Relaxed structures: Ba2IrPtIn4

A uniaxial stress strained Ba2IrPtIn4 along [010]. Positive strain is tensile. Indices refer to the conventional cell of the ordered crystal (Amm2). The atoms and the rest of the lattice relaxed, so that the only stress is the imposed one.

Ba2IrPtIn4 (Amm2), relaxed in PBEsol (VASP):
{"group": "Amm2", "cell": {"a": 8.05, "b": 4.479, "c": 11.272}, "sites": [["Ba", "2a", 0, 0, 0.0007], ["Ba", "2b", 0.5, 0, 0.1104], ["In", "4c", 0.1921, 0, 0.7167], ["In", "4c", 0.3021, 0, 0.3937], ["Ir", "2a", 0, 0, 0.2734], ["Pt", "2b", 0.5, 0, 0.8337]]}

Ba2IrPtIn4 (Amm2), -1% uniaxial strain along [010], relaxed in r2SCAN (VASP):
{"group": "Amm2", "cell": {"a": 8.148, "b": 4.471, "c": 11.693}, "sites": [["Ba", "2a", 0, 0, 0.0043], ["Ba", "2b", 0.5, 0, 0.1063], ["In", "4c", 0.1908, 0, 0.722], ["In", "4c", 0.3029, 0, 0.3886], ["Ir", "2a", 0, 0, 0.2755], ["Pt", "2b", 0.5, 0, 0.8314]]}

Ba2IrPtIn4 (Amm2), -1% uniaxial strain along [010], relaxed in PBEsol (VASP):
{"group": "Amm2", "cell": {"a": 8.096, "b": 4.434, "c": 11.308}, "sites": [["Ba", "2a", 0, 0, 0.0008], ["Ba", "2b", 0.5, 0, 0.11], ["In", "4c", 0.1922, 0, 0.7168], ["In", "4c", 0.302, 0, 0.3936], ["Ir", "2a", 0, 0, 0.2744], ["Pt", "2b", 0.5, 0, 0.8329]]}

Ba2IrPtIn4 (Amm2), +1% uniaxial strain along [010], relaxed in r2SCAN (VASP):
{"group": "Amm2", "cell": {"a": 8.055, "b": 4.561, "c": 11.625}, "sites": [["Ba", "2a", 0, 0, 0.0042], ["Ba", "2b", 0.5, 0, 0.1069], ["In", "4c", 0.1905, 0, 0.7217], ["In", "4c", 0.3031, 0, 0.3889], ["Ir", "2a", 0, 0, 0.2733], ["Pt", "2b", 0.5, 0, 0.8333]]}

Ba2IrPtIn4 (Amm2), +1% uniaxial strain along [010], relaxed in PBEsol (VASP):
{"group": "Amm2", "cell": {"a": 8.005, "b": 4.524, "c": 11.24}, "sites": [["Ba", "2a", 0, 0, 0.0004], ["Ba", "2b", 0.5, 0, 0.1108], ["In", "4c", 0.1919, 0, 0.7164], ["In", "4c", 0.3022, 0, 0.3939], ["Ir", "2a", 0, 0, 0.2724], ["Pt", "2b", 0.5, 0, 0.8345]]}

Ba2IrPtIn4 (Amm2), +2% uniaxial strain along [010], relaxed in r2SCAN (VASP) (doubtful):
{"group": "Amm2", "cell": {"a": 8.006, "b": 4.606, "c": 11.597}, "sites": [["Ba", "2a", 0, 0, 0.0041], ["Ba", "2b", 0.5, 0, 0.1073], ["In", "4c", 0.1904, 0, 0.7215], ["In", "4c", 0.3031, 0, 0.3891], ["Ir", "2a", 0, 0, 0.2722], ["Pt", "2b", 0.5, 0, 0.8342]]}

Ba2IrPtIn4 (Amm2), +2% uniaxial strain along [010], relaxed in PBEsol (VASP):
{"group": "Amm2", "cell": {"a": 7.955, "b": 4.569, "c": 11.211}, "sites": [["Ba", "2a", 0, 0, 0.0002], ["Ba", "2b", 0.5, 0, 0.1113], ["In", "4c", 0.1919, 0, 0.7161], ["In", "4c", 0.3023, 0, 0.3942], ["Ir", "2a", 0, 0, 0.2713], ["Pt", "2b", 0.5, 0, 0.8354]]}

Ba2IrPtIn4 (Amm2), +2% uniaxial strain along [010], other dimensions held, relaxed in r2SCAN (VASP):
{"group": "Amm2", "cell": {"a": 8.104, "b": 4.606, "c": 11.657}, "sites": [["Ba", "2a", 0, 0, 0.0051], ["Ba", "2b", 0.5, 0, 0.1062], ["In", "4c", 0.1897, 0, 0.7231], ["In", "4c", 0.3033, 0, 0.3876], ["Ir", "2a", 0, 0, 0.2734], ["Pt", "2b", 0.5, 0, 0.8328]]}

Ba2IrPtIn4 (Amm2), +2% uniaxial strain along [010], other dimensions held, relaxed in PBEsol (VASP):
{"group": "Amm2", "cell": {"a": 8.051, "b": 4.569, "c": 11.273}, "sites": [["Ba", "2a", 0, 0, 0.0012], ["Ba", "2b", 0.5, 0, 0.1101], ["In", "4c", 0.1913, 0, 0.7178], ["In", "4c", 0.3024, 0, 0.3927], ["Ir", "2a", 0, 0, 0.2726], ["Pt", "2b", 0.5, 0, 0.834]]}
